Relaxed structures: KAsF6

Films of KAsF6 with (11-20) faces were cut to different thicknesses. Each has the bulk's composition, and bare surfaces. Indices refer to the conventional cell of the ordered crystal (R-3). The in-plane lattice was held at the bulk's, and all atoms relaxed.

KAsF6 (R-3), relaxed in r2SCAN (VASP):
{"group": "R-3", "cell": {"a": 7.263, "c": 7.141}, "sites": [["As", "3a", 0, 0, 0], ["F", "18f", 0.0668, 0.8474, 0.1432], ["K", "3b", 0, 0, 0.5]]}

The (11-20) surface of KAsF6 (R-3), 3.7 Å film, relaxed in r2SCAN (VASP):
8
Lattice="4.8218 0.0179 0 -1.3174 6.2067 0 0 0 15.6826" pbc="T T F"
F 3.125 2.437 6.623
F 0.367 3.792 6.616
K 2.411 0.009 7.841
F 0.272 1.607 7.834
As -0.659 3.103 7.841
F 3.232 4.618 7.849
F 3.137 2.432 9.067
F 0.38 3.787 9.059

The (11-20) surface of KAsF6 (R-3), 3.7 Å film, relaxed in PBEsol (GPAW):
8
Lattice="4.9206 -0.0158 0 -1.3881 6.2904 0 0 0 15.6826" pbc="T T F"
F 3.217 2.386 6.605
F 0.317 3.888 6.606
K 2.46 -0.008 7.841
F 0.316 1.679 7.842
As -0.694 3.145 7.841
F 3.217 4.595 7.84
F 3.216 2.387 9.077
F 0.316 3.888 9.077

The (11-20) surface of KAsF6 (R-3), 7.4 Å film, relaxed in r2SCAN (VASP):
16
Lattice="4.8218 0.0179 0 -1.3174 6.2067 0 0 0 19.3831" pbc="T T F"
F 0.353 3.778 6.507
F 3.02 2.519 6.607
F 0.19 1.562 7.665
As -0.646 3.1 7.747
F 3.341 4.655 7.871
K 2.408 0.011 8.013
F 0.504 3.667 8.949
F 3.188 2.474 9.051
F 0.975 0.647 10.332
F 2.342 5.661 10.434
K 1.755 3.11 11.37
F -0.495 4.673 11.512
As 4.809 0.021 11.636
F 3.973 1.56 11.718
F 1.143 0.602 12.776
F 2.493 5.55 12.876

The (11-20) surface of KAsF6 (R-3), 7.4 Å film, relaxed in PBEsol (GPAW):
16
Lattice="4.9206 -0.0158 0 -1.3881 6.2904 0 0 0 19.3831" pbc="T T F"
F 0.332 3.826 6.45
F 3.082 2.502 6.551
F 0.176 1.597 7.645
As -0.681 3.146 7.701
F 3.384 4.68 7.809
K 2.456 0.002 8.031
F 0.468 3.74 8.922
F 3.235 2.484 9.02
F 0.992 0.645 10.363
F 2.371 5.68 10.461
K 1.77 3.127 11.352
F -0.546 4.74 11.574
F 4.05 1.532 11.739
As 3.52 6.273 11.682
F 1.144 0.627 12.832
F 2.507 5.594 12.933

The (11-20) surface of KAsF6 (R-3), 11.1 Å film, relaxed in r2SCAN (VASP):
24
Lattice="4.8218 0.0179 0 -1.3174 6.2067 0 0 0 23.0837" pbc="T T F"
F 0.257 3.836 6.509
F 2.919 2.622 6.755
F 0.156 1.557 7.55
As -0.624 3.106 7.811
K 2.425 0.021 7.971
F 3.416 4.672 8.096
F 0.655 3.58 8.912
F 3.322 2.426 9.162
F 0.874 0.672 10.188
F 2.177 5.781 10.498
F -0.605 4.64 11.258
As 0 0 11.542
K 1.752 3.112 11.542
F 4.109 1.585 11.826
F 1.327 0.444 12.586
F 2.631 5.553 12.896
F 0.183 3.799 13.921
F 2.849 2.644 14.172
F 0.088 1.552 14.988
K 1.079 6.204 15.113
As 4.128 3.118 15.273
F 3.349 4.668 15.534
F 0.585 3.603 16.329
F 3.248 2.388 16.575

The (11-20) surface of KAsF6 (R-3), 11.1 Å film, relaxed in PBEsol (GPAW):
24
Lattice="4.9206 -0.0158 0 -1.3881 6.2904 0 0 0 23.0837" pbc="T T F"
F 0.32 3.839 6.387
F 3.07 2.527 6.49
F 0.165 1.596 7.555
As -0.684 3.151 7.646
F 3.388 4.691 7.767
K 2.46 0.002 7.878
F 0.478 3.728 8.858
F 3.237 2.478 8.958
F 1.013 0.614 10.234
F 2.322 5.721 10.383
F -0.611 4.71 11.442
As 0 0 11.542
K 1.766 3.137 11.542
F 4.143 1.565 11.641
F 1.211 0.554 12.7
F 2.519 5.661 12.849
F 0.295 3.796 14.125
F 3.055 2.547 14.226
K 1.072 6.273 15.205
F 0.144 1.584 15.317
As 4.216 3.124 15.438
F 3.367 4.679 15.529
F 0.462 3.747 16.593
F 3.212 2.436 16.697
